Relaxed structures: ZrTi3O8

In ZrTi3O8, every Ti atom was replaced by Si, Ge or Hf. Each began in the structure of ZrTi3O8, and the atoms and the lattice relaxed within its symmetry.

ZrGe3O8 (Pm), held on the lattice of ZrTi3O8, relaxed in PBEsol (VASP):
{"group": "Pm", "cell": {"a": 6.04, "b": 3.79, "c": 9.186, "beta": 90.81}, "sites": [["Ge", "1a", 0.4972, 0, 0.1191], ["Ge", "1b", 0.5016, 0.5, 0.8596], ["Ge", "1b", 0.9981, 0.5, 0.6571], ["O", "1a", 0.2594, 0, 0.2308], ["O", "1a", 0.5003, 0, 0.9146], ["O", "1a", 0.7388, 0, 0.2317], ["O", "1a", 0.9932, 0, 0.6006], ["O", "1b", 0.0039, 0.5, 0.4457], ["O", "1b", 0.2568, 0.5, 0.7523], ["O", "1b", 0.4964, 0.5, 0.0659], ["O", "1b", 0.7528, 0.5, 0.763], ["Zr", "1a", 0.0014, 0, 0.3594]]}
